Relaxed structures: CdZn3Se2Te2

In CdZn3Se2Te2, every Cd atom was replaced by Mg, Hg or Pb. Each began in the structure of CdZn3Se2Te2, and the atoms and the lattice relaxed within its symmetry.

CdZn3Se2Te2 (Pmm2), relaxed in PBEsol (VASP):
{"group": "Pmm2", "cell": {"a": 4.205, "b": 4.228, "c": 11.925}, "sites": [["Cd", "1a", 0, 0, 0.7306], ["Se", "1b", 0, 0.5, 0.5989], ["Se", "1c", 0.5, 0, 0.38], ["Te", "1b", 0, 0.5, 0.14], ["Te", "1c", 0.5, 0, 0.8822], ["Zn", "1a", 0, 0, 0.2687], ["Zn", "1d", 0.5, 0.5, 0.0101], ["Zn", "1d", 0.5, 0.5, 0.4895]]}

CdZn3Se2Te2 (Pmm2), relaxed in optB88-vdW (SIESTA):
{"group": "Pmm2", "cell": {"a": 4.316, "b": 4.336, "c": 12.223}, "sites": [["Cd", "1a", 0, 0, 0.7304], ["Se", "1b", 0, 0.5, 0.6001], ["Se", "1c", 0.5, 0, 0.3808], ["Te", "1b", 0, 0.5, 0.1398], ["Te", "1c", 0.5, 0, 0.8801], ["Zn", "1a", 0, 0, 0.2691], ["Zn", "1d", 0.5, 0.5, 0.0091], ["Zn", "1d", 0.5, 0.5, 0.4905]]}

MgZn3Se2Te2 (Pmm2), relaxed in optB88-vdW (SIESTA):
{"group": "Pmm2", "cell": {"a": 4.299, "b": 4.317, "c": 12.1}, "sites": [["Mg", "1a", 0, 0, 0.7287], ["Se", "1b", 0, 0.5, 0.6078], ["Se", "1c", 0.5, 0, 0.3829], ["Te", "1b", 0, 0.5, 0.1381], ["Te", "1c", 0.5, 0, 0.8742], ["Zn", "1a", 0, 0, 0.269], ["Zn", "1d", 0.5, 0.5, 0.0053], ["Zn", "1d", 0.5, 0.5, 0.4939]]}

HgZn3Se2Te2 (Pmm2), relaxed in PBEsol (VASP):
{"group": "Pmm2", "cell": {"a": 4.213, "b": 4.234, "c": 11.94}, "sites": [["Hg", "1a", 0, 0, 0.7315], ["Se", "1b", 0, 0.5, 0.597], ["Se", "1c", 0.5, 0, 0.3795], ["Te", "1b", 0, 0.5, 0.1402], ["Te", "1c", 0.5, 0, 0.8834], ["Zn", "1a", 0, 0, 0.2688], ["Zn", "1d", 0.5, 0.5, 0.0107], ["Zn", "1d", 0.5, 0.5, 0.4888]]}

HgZn3Se2Te2 (Pmm2), relaxed in r2SCAN (GPAW):
{"group": "Pmm2", "cell": {"a": 4.23, "b": 4.252, "c": 12.023}, "sites": [["Hg", "1a", 0, 0, 0.7319], ["Se", "1b", 0, 0.5, 0.5956], ["Se", "1c", 0.5, 0, 0.3791], ["Te", "1b", 0, 0.5, 0.1406], ["Te", "1c", 0.5, 0, 0.8846], ["Zn", "1a", 0, 0, 0.2686], ["Zn", "1d", 0.5, 0.5, 0.0116], ["Zn", "1d", 0.5, 0.5, 0.488]]}

HgZn3Se2Te2 (Pmm2), relaxed in optB88-vdW (SIESTA):
{"group": "Pmm2", "cell": {"a": 4.324, "b": 4.344, "c": 12.289}, "sites": [["Hg", "1a", 0, 0, 0.7307], ["Se", "1b", 0, 0.5, 0.5969], ["Se", "1c", 0.5, 0, 0.3798], ["Te", "1b", 0, 0.5, 0.1408], ["Te", "1c", 0.5, 0, 0.8827], ["Zn", "1a", 0, 0, 0.2693], ["Zn", "1d", 0.5, 0.5, 0.0113], ["Zn", "1d", 0.5, 0.5, 0.4885]]}

PbZn3Se2Te2 (Pmm2), unstable to distortion according to a learned potential, relaxed in optB88-vdW (SIESTA):
{"group": "Pmm2", "cell": {"a": 4.319, "b": 4.411, "c": 13.005}, "sites": [["Pb", "1a", 0, 0, 0.7302], ["Se", "1b", 0, 0.5, 0.5766], ["Se", "1c", 0.5, 0, 0.3723], ["Te", "1b", 0, 0.5, 0.1484], ["Te", "1c", 0.5, 0, 0.9059], ["Zn", "1a", 0, 0, 0.2677], ["Zn", "1d", 0.5, 0.5, 0.0258], ["Zn", "1d", 0.5, 0.5, 0.4732]]}

PbZn3Se2Te2 (Pmm2), held on the lattice of CdZn3Se2Te2, relaxed in PBEsol (VASP):
{"group": "Pmm2", "cell": {"a": 4.205, "b": 4.228, "c": 11.925}, "sites": [["Pb", "1a", 0, 0, 0.7287], ["Se", "1b", 0, 0.5, 0.5701], ["Se", "1c", 0.5, 0, 0.3716], ["Te", "1b", 0, 0.5, 0.15], ["Te", "1c", 0.5, 0, 0.9092], ["Zn", "1a", 0, 0, 0.2702], ["Zn", "1d", 0.5, 0.5, 0.0291], ["Zn", "1d", 0.5, 0.5, 0.4711]]}

PbZn3Se2Te2 (Pmm2), held on the lattice of CdZn3Se2Te2, relaxed in optB88-vdW (SIESTA):
{"group": "Pmm2", "cell": {"a": 4.315, "b": 4.336, "c": 12.223}, "sites": [["Pb", "1a", 0, 0, 0.7289], ["Se", "1b", 0, 0.5, 0.5721], ["Se", "1c", 0.5, 0, 0.372], ["Te", "1b", 0, 0.5, 0.1499], ["Te", "1c", 0.5, 0, 0.9069], ["Zn", "1a", 0, 0, 0.2701], ["Zn", "1d", 0.5, 0.5, 0.0282], ["Zn", "1d", 0.5, 0.5, 0.472]]}
